Al4S4TeSe (Cm)

Al4S4TeSe was modelled from Al2S2Se (C2/m) by replacing 50% of the Se by Te in an ordered pattern.

The geometry is from r2SCAN+D3(BJ) (VASP, 450 eV cutoff) under symmetry constraints. Single-point runs followed with the hybrid HSE06+D3(BJ) (VASP). Values from rev-vdW-DF2 (VASP) follow a separate relaxation.

Computing times, on virtual CPUs of a shared AMD EPYC server
Method | k-points | One run
r2SCAN+D3(BJ) (VASP) | 7×4×7 | not given
rev-vdW-DF2 (VASP) | 7×4×7 | not given
MS2 (GPAW) | 7×4×7 | 8.3 min on 8 CPUs
TASK (GPAW) | 7×4×7 | 8.7 min on 6 CPUs
HSE12s (VASP) | 4×3×4 | not given
HSE06+D3(BJ) (VASP) | 4×3×4 | not given
One run is the wall time to compute the 10-atom cell from scratch, at fixed geometry with those k-points, plus any analysis of its bands, orbitals and charges, which differs between methods.

Spin-orbit coupling is left out of the properties listed below, though the crystal holds Te. The formation energy's elemental references include the S8 molecule.

data_Al4S4TeSe
_symmetry_space_group_name_H-M 'Cm'
_symmetry_Int_Tables_number 8
_cell_length_a 20.598
_cell_length_b 3.612
_cell_length_c 6.06
_cell_angle_alpha 90
_cell_angle_beta 94.19
_cell_angle_gamma 90
loop_
_atom_site_label
_atom_site_fract_x
_atom_site_fract_y
_atom_site_fract_z
Al1 0.1091 0 0.4246
Al2 0.8889 0 0.5768
Al3 0.3545 0 0.981
Al4 0.6424 0 0.0131
S1 0.1035 0 0.7882
S2 0.8931 0 0.2116
S3 0.4401 0 0.7362
S4 0.5585 0 0.2624
Te1 0.2191 0 0.2417
Se1 0.7908 0 0.7646

Property | Method and value
Band gap (eV) | r2SCAN+D3(BJ) gives 1.24, HSE06+D3(BJ) gives 1.60, rev-vdW-DF2 gives 0.82
Formation energy (eV/atom) | r2SCAN+D3(BJ) gives −1.055, rev-vdW-DF2 gives −0.972
Volume per atom (Å³) | r2SCAN+D3(BJ) gives 22.48, rev-vdW-DF2 gives 22.36
Bulk modulus (GPa) | r2SCAN+D3(BJ) gives 31, rev-vdW-DF2 gives 32

In r2SCAN+D3(BJ) the gap is indirect; the valence edge is mainly Te p.

At 0 K, rev-vdW-DF2 finds no imaginary vibration at the zone centre. Its r2SCAN+D3(BJ) energy of mixing from Al2S2Se and Al2S2Te in the C2/m structure is +5 meV/atom.